Relaxed structures: VSi2

The outermost plane of V on both faces of a (0001) film of VSi2 was replaced by Nb, Mo or Ta. The film has 15 atoms in its cell. They relaxed, at the in-plane lattice that an earlier step gave it.

A (0001) film of VSi2, about 10 Å thick, spin-polarized, relaxed in PBEsol (Quantum ESPRESSO):
15
Lattice="4.5369 0 0 -2.2685 3.9291 0 0 0 21.4272" pbc="T T F"
Si 1.146 0.693 6.451
Si 1.123 3.236 6.451
V -1.134 1.965 6.567
Si 3.428 0.635 8.595
V 1.134 1.965 8.625
Si -1.16 3.294 8.595
V 2.268 0 10.714
Si 0 1.283 10.714
Si 2.268 2.646 10.714
Si 1.108 0.635 12.832
V -1.134 1.965 12.802
Si 1.16 3.294 12.832
V 1.134 1.965 14.86
Si 3.391 0.693 14.976
Si -1.123 3.236 14.976

A (0001) film of VSi2, about 10 Å thick, with Nb for the outermost V, relaxed in PBEsol (Quantum ESPRESSO) (doubtful):
15
Lattice="4.5369 0 0 -2.2685 3.9291 0 0 0 21.5598" pbc="T T F"
Si 1.138 0.691 6.524
Nb -1.134 1.965 6.495
Si 1.13 3.238 6.524
Si 3.432 0.641 8.673
V 1.134 1.965 8.697
Si -1.164 3.288 8.673
V 2.268 0 10.78
Si 0 1.287 10.78
Si 2.268 2.642 10.78
Si 1.105 0.641 12.886
V -1.134 1.965 12.862
Si 1.164 3.288 12.886
Si 3.399 0.691 15.036
Si -1.13 3.238 15.036
Nb 1.134 1.965 15.064

A (0001) film of VSi2, about 10 Å thick, with Mo for the outermost V, relaxed in PBEsol (Quantum ESPRESSO) (doubtful):
15
Lattice="4.5369 0 0 -2.2685 3.9291 0 0 0 21.5598" pbc="T T F"
Si 1.145 0.697 6.481
Si 1.123 3.232 6.481
Mo -1.134 1.965 6.649
Si 3.438 0.614 8.672
V 1.134 1.965 8.695
Si -1.17 3.315 8.672
V 2.268 0 10.78
Si 0 1.289 10.78
Si 2.268 2.64 10.78
Si 1.099 0.614 12.888
V -1.134 1.965 12.865
Si 1.17 3.315 12.888
Mo 1.134 1.965 14.91
Si 3.391 0.697 15.078
Si -1.123 3.232 15.078

A (0001) film of VSi2, about 10 Å thick, with Ta for the outermost V, relaxed in PBEsol (Quantum ESPRESSO) (doubtful):
15
Lattice="4.5369 0 0 -2.2685 3.9291 0 0 0 21.5598" pbc="T T F"
Si 1.14 0.692 6.481
Ta -1.134 1.965 6.529
Si 1.128 3.237 6.481
Si 3.433 0.627 8.681
V 1.134 1.965 8.677
Si -1.165 3.302 8.681
V 2.268 0 10.78
Si 0 1.297 10.78
Si 2.268 2.632 10.78
Si 1.104 0.627 12.879
V -1.134 1.965 12.883
Si 1.165 3.302 12.879
Ta 1.134 1.965 15.031
Si 3.396 0.692 15.079
Si -1.128 3.237 15.079
